Relaxed structures: PtPdSi2

The amount of Al in strained PtPdSi2 was varied, by putting it in place of one Si atom (site 1 of 2) in cells of 32, 16 and 8 atoms. In each cell the atoms and the lattice normal to the strained plane relaxed.

PtPdSi2 (P21/m), under -2% of biaxial strain in the (100) plane (on the ordered crystal's own axes), relaxed in PBEsol (VASP):
{"group": "P2_1/m", "cell": {"a": 5.669, "b": 3.48, "c": 5.865, "beta": 90.15}, "sites": [["Pd", "2e", 0.0042, 0.75, 0.1891], ["Pt", "2e", 0.4966, 0.25, 0.6933], ["Si", "2e", 0.1802, 0.75, 0.5798], ["Si", "2e", 0.3224, 0.25, 0.0792]]}

PtPdSi2 (P21/m), under -2% of biaxial strain in the (100) plane (on the ordered crystal's own axes), relaxed in rSCAN (VASP):
{"group": "P2_1/m", "cell": {"a": 5.732, "b": 3.48, "c": 5.865, "beta": 90.13}, "sites": [["Pd", "2e", 0.0004, 0.75, 0.1906], ["Pt", "2e", 0.4997, 0.25, 0.6951], ["Si", "2e", 0.1812, 0.75, 0.5782], ["Si", "2e", 0.3232, 0.25, 0.0782]]}

Al substituting for Si (site 1 of 2) in PtPdSi2 (P21/m), under -2% of biaxial strain in the (100) plane (on the ordered crystal's own axes), 6.25% Al, relaxed in PBEsol (VASP):
32
Lattice="0 5.8553 -5.6781 0 5.8736 5.6692 6.9592 -0.0091 -5.6737" pbc="T T T"
Si 6.114 5.403 -9.514
Pt 6.032 7.681 -8.573
Si 4.367 6.315 -7.503
Si 6.11 3.411 -6.712
Si 6.084 9.23 -6.712
Pd 6.09 1.103 -5.712
Pd 4.342 4.741 -5.655
Pd 2.609 6.967 -5.716
Pd 6.065 6.959 -5.675
Si 4.347 2.475 -4.664
Si 4.352 8.339 -4.669
Si 2.585 5.412 -3.84
Si 6.085 5.385 -3.835
Pt 2.619 1.784 -2.85
Pt 6.08 7.649 -2.855
Pt 2.667 7.69 -2.899
Pt 0.87 4.029 -2.847
Pt 4.325 4.077 -2.821
Pt 4.374 9.941 -2.826
Si 4.331 6.324 -1.829
Al 0.87 6.355 -1.825
Si 2.589 3.42 -1.038
Si 2.615 9.239 -1.038
Pd 4.357 4.75 0.018
Pd 2.634 6.968 -0.001
Pd 0.87 10.606 -0.001
Pd 0.87 4.73 0.066
Si 0.87 8.299 1.003
Si 0.87 2.441 1.054
Si 2.614 5.394 1.838
Pt 0.87 4.062 2.871
Si 0.87 6.337 3.839

Al substituting for Si (site 1 of 2) in PtPdSi2 (P21/m), under -2% of biaxial strain in the (100) plane (on the ordered crystal's own axes), 12.5% Al, relaxed in PBEsol (VASP):
16
Lattice="3.4796 -0.0076 -5.672 3.4796 0.0076 5.672 3.4796 -5.8644 0.0059" pbc="T T T"
Pt 6.016 -4.048 -2.881
Pt 4.349 -1.794 -2.848
Si 4.349 -5.419 -1.815
Al 7.829 -5.358 -1.813
Si 2.643 -2.467 -1.039
Si 6.056 -2.467 -1.039
Pd 6.039 -4.759 -0.011
Pd 9.619 -4.759 -0.011
Pd 0.87 -1.141 0.009
Pd 4.349 -1.128 0.072
Si 7.829 -3.418 0.964
Si 4.349 -3.409 1.089
Si 2.608 -0.45 1.85
Si 6.091 -0.45 1.85
Pt 6.162 -4.041 2.791
Pt 4.349 -1.808 2.88

Al substituting for Si (site 1 of 2) in PtPdSi2 (P21/m), under -2% of biaxial strain in the (100) plane (on the ordered crystal's own axes), 25% Al, relaxed in PBEsol (VASP):
8
Lattice="-3.4796 0 0 0 -0.0037 -5.6985 0 -5.8644 0.01" pbc="T T T"
Pd -0.87 -4.763 -5.69
Pd -2.61 -1.166 -5.649
Si -2.61 -3.427 -4.662
Si -0.87 -0.443 -3.821
Pt -0.87 -4.021 -2.917
Pt -2.61 -1.806 -2.843
Al -2.61 -5.379 -1.808
Si -0.87 -2.47 -1.062

Al substituting for Si (site 1 of 2) in PtPdSi2 (P21/m), under -2% of biaxial strain in the (100) plane (on the ordered crystal's own axes), 25% Al, relaxed in rSCAN (VASP):
8
Lattice="-3.4796 0 0 0 -0.0032 -5.7496 0 -5.8644 0.0106" pbc="T T T"
Pd -0.87 -4.761 -5.727
Pd -2.61 -1.176 -5.72
Si -2.61 -3.423 -4.697
Si -0.87 -0.433 -3.846
Pt -0.87 -4.027 -2.928
Pt -2.61 -1.793 -2.885
Al -2.61 -5.382 -1.825
Si -0.87 -2.479 -1.078
